Relaxed structures: InGaSb2

Films of InGaSb2 with (010) faces were cut to different thicknesses. Each has the bulk's composition, and bare surfaces. Indices refer to the conventional cell of the ordered crystal (Cm). The in-plane lattice was held at the bulk's, and all atoms relaxed.

The (010) surface of InGaSb2 (Cm), 11.4 Å film, relaxed in PBEsol:
16
Lattice="6.2658 0.0006 0 -3.0446 5.5282 0 0 0 21.586" pbc="T T F"
Sb 1.192 2.633 6.084
Sb 4.378 2.896 6.084
In 4.308 0 6.892
Ga 1.175 0 7.127
Ga -0.347 2.764 8.484
In 2.786 2.765 8.879
Sb 5.931 0.188 9.609
Sb -0.361 5.34 9.609
Sb 1.161 2.576 11.977
Sb 4.409 2.953 11.977
In 4.308 0 12.707
Ga 1.175 0 13.102
Ga -0.347 2.764 14.459
In 2.786 2.764 14.694
Sb 5.9 0.132 15.502
Sb -0.33 5.397 15.502
